Tetragonal Ti3Cu2 from first principles

Ti3Cu2 was derived from V3Cu2 (I4/mmm) by replacing V by Ti.

Our DFT code relaxed the cell in r2SCAN, with our DFT code's soft PAW datasets, plane waves to 500 eV, Gaussian smearing of 0.1 eV. A copy was also relaxed with PBEsol (our DFT code).

Computing times, on virtual CPUs of a shared AMD EPYC server
Method | k-points | One run
r2SCAN (our DFT code) | 12×12×12 | 59 s on 1 CPU
PBEsol (our DFT code) | 12×12×12 | 38 s on 1 CPU
LAK (VASP) | 12×12×12 | not given
HSE06 (our DFT code) | 10×10×10 | 47 s on 8 CPUs
HSEsol (our DFT code) | 10×10×10 | 42 s on 8 CPUs
One run is the wall time to compute the 5-atom cell from scratch, at fixed geometry with those k-points, plus any analysis of its bands, orbitals and charges, which differs between methods.

The plasma energy is the unscreened one, from the bands' slopes on the Fermi surface, which was sampled on a fine grid of its own, and not on the k-mesh. It is not the plasmon's energy, which is shifted by transitions between bands. Among metals that have been measured, Drude fits to optical data mostly come within 10% of such values for simple and noble metals. They are up to about 40% lower for transition metals and their compounds, and lower still for strongly correlated ones. The mean over directions is a root mean square. The product ρλ of resistivity and mean free path follows from the Fermi surface alone, which was sampled on a fine grid of its own, and not on the k-mesh. It assumes one mean free path λ for all electrons, and gives neither ρ nor λ by itself. The smaller it is, the less resistivity a thin film's or wire's surfaces add. As a guide to real films it is rough: among metals that have been measured, fits to resistivity against thickness match it for some, and are larger for most, at times tenfold. The mean over directions is a harmonic one, and can be far from the value in any one direction: here the values in the basal plane and along c differ by a factor of up to 2.0.

The crystal is tetragonal (I4/mmm). Its primitive cell in extended XYZ format, in Å:
5
Lattice="0 -3.079 0 -3.079 0 0 1.5395 -1.5395 -7.7714" pbc="T T T"
Ti 0 0 0
Ti -1.539 -1.539 -1.792
Ti 0 -3.079 -5.98
Cu -1.539 -1.539 -4.529
Cu 0 -3.079 -3.243

Formation energy (eV/atom): r2SCAN gives −0.081, PBEsol gives −0.088
Volume per atom (Å³): r2SCAN gives 14.73, PBEsol gives 14.36
Drude plasma energy (mean over directions), in eV: r2SCAN gives 3.85, PBEsol gives 4.02
Resistivity times mean free path, ρλ (mean over directions), in 10⁻¹⁶ Ω m²: r2SCAN gives 9.4, PBEsol gives 9.1

It has no band gap in r2SCAN, and the states at the Fermi level are mainly Ti d. It has none in HSE06 or HSEsol either.

At 0 K, r2SCAN finds no imaginary vibration in a supercell of 320 atoms, though the machine-learned potential SevenNet-0 finds almost no stiffness against one strain.